Relaxed structures: Y2CoGa8

A uniaxial stress strained Y2CoGa8 along [001]. Positive strain is tensile. Indices refer to the conventional cell of the ordered crystal (P4/mmm). The atoms and the rest of the lattice relaxed, so that the only stress is the imposed one.

Y2CoGa8 (P4/mmm), -2% uniaxial strain along [001], relaxed in PBE:
{"group": "P4/mmm", "cell": {"a": 4.268, "c": 10.927}, "sites": [["Co", "1a", 0, 0, 0], ["Ga", "2e", 0, 0.5, 0.5], ["Ga", "2h", 0.5, 0.5, 0.3058], ["Ga", "4i", 0, 0.5, 0.1169], ["Y", "2g", 0, 0, 0.3058]]}

Y2CoGa8 (P4/mmm), -2% uniaxial strain along [001], relaxed in r2SCAN:
{"group": "P4/mmm", "cell": {"a": 4.223, "c": 10.829}, "sites": [["Co", "1a", 0, 0, 0], ["Ga", "2e", 0, 0.5, 0.5], ["Ga", "2h", 0.5, 0.5, 0.3033], ["Ga", "4i", 0, 0.5, 0.116], ["Y", "2g", 0, 0, 0.3059]]}

Y2CoGa8 (P4/mmm), -1% uniaxial strain along [001], relaxed in PBE:
{"group": "P4/mmm", "cell": {"a": 4.256, "c": 11.039}, "sites": [["Co", "1a", 0, 0, 0], ["Ga", "2e", 0, 0.5, 0.5], ["Ga", "2h", 0.5, 0.5, 0.3054], ["Ga", "4i", 0, 0.5, 0.1163], ["Y", "2g", 0, 0, 0.3055]]}

Y2CoGa8 (P4/mmm), -1% uniaxial strain along [001], relaxed in r2SCAN:
{"group": "P4/mmm", "cell": {"a": 4.211, "c": 10.939}, "sites": [["Co", "1a", 0, 0, 0], ["Ga", "2e", 0, 0.5, 0.5], ["Ga", "2h", 0.5, 0.5, 0.3029], ["Ga", "4i", 0, 0.5, 0.1155], ["Y", "2g", 0, 0, 0.3056]]}

Y2CoGa8 (P4/mmm), +1% uniaxial strain along [001], relaxed in PBE:
{"group": "P4/mmm", "cell": {"a": 4.235, "c": 11.262}, "sites": [["Co", "1a", 0, 0, 0], ["Ga", "2e", 0, 0.5, 0.5], ["Ga", "2h", 0.5, 0.5, 0.3047], ["Ga", "4i", 0, 0.5, 0.1154], ["Y", "2g", 0, 0, 0.3049]]}

Y2CoGa8 (P4/mmm), +1% uniaxial strain along [001], relaxed in r2SCAN:
{"group": "P4/mmm", "cell": {"a": 4.192, "c": 11.16}, "sites": [["Co", "1a", 0, 0, 0], ["Ga", "2e", 0, 0.5, 0.5], ["Ga", "2h", 0.5, 0.5, 0.3023], ["Ga", "4i", 0, 0.5, 0.1146], ["Y", "2g", 0, 0, 0.3051]]}

Y2CoGa8 (P4/mmm), +2% uniaxial strain along [001], relaxed in PBE:
{"group": "P4/mmm", "cell": {"a": 4.226, "c": 11.373}, "sites": [["Co", "1a", 0, 0, 0], ["Ga", "2e", 0, 0.5, 0.5], ["Ga", "2h", 0.5, 0.5, 0.3045], ["Ga", "4i", 0, 0.5, 0.1149], ["Y", "2g", 0, 0, 0.3046]]}

Y2CoGa8 (P4/mmm), +2% uniaxial strain along [001], relaxed in r2SCAN:
{"group": "P4/mmm", "cell": {"a": 4.184, "c": 11.271}, "sites": [["Co", "1a", 0, 0, 0], ["Ga", "2e", 0, 0.5, 0.5], ["Ga", "2h", 0.5, 0.5, 0.3022], ["Ga", "4i", 0, 0.5, 0.1141], ["Y", "2g", 0, 0, 0.3049]]}

Y2CoGa8 (P4/mmm), +2% uniaxial strain along [001], other dimensions held, relaxed in PBE:
{"group": "P4/mmm", "cell": {"a": 4.245, "c": 11.373}, "sites": [["Co", "1a", 0, 0, 0], ["Ga", "2e", 0, 0.5, 0.5], ["Ga", "2h", 0.5, 0.5, 0.3045], ["Ga", "4i", 0, 0.5, 0.1148], ["Y", "2g", 0, 0, 0.3044]]}

Y2CoGa8 (P4/mmm), +2% uniaxial strain along [001], other dimensions held, relaxed in r2SCAN:
{"group": "P4/mmm", "cell": {"a": 4.202, "c": 11.271}, "sites": [["Co", "1a", 0, 0, 0], ["Ga", "2e", 0, 0.5, 0.5], ["Ga", "2h", 0.5, 0.5, 0.3021], ["Ga", "4i", 0, 0.5, 0.114], ["Y", "2g", 0, 0, 0.3047]]}
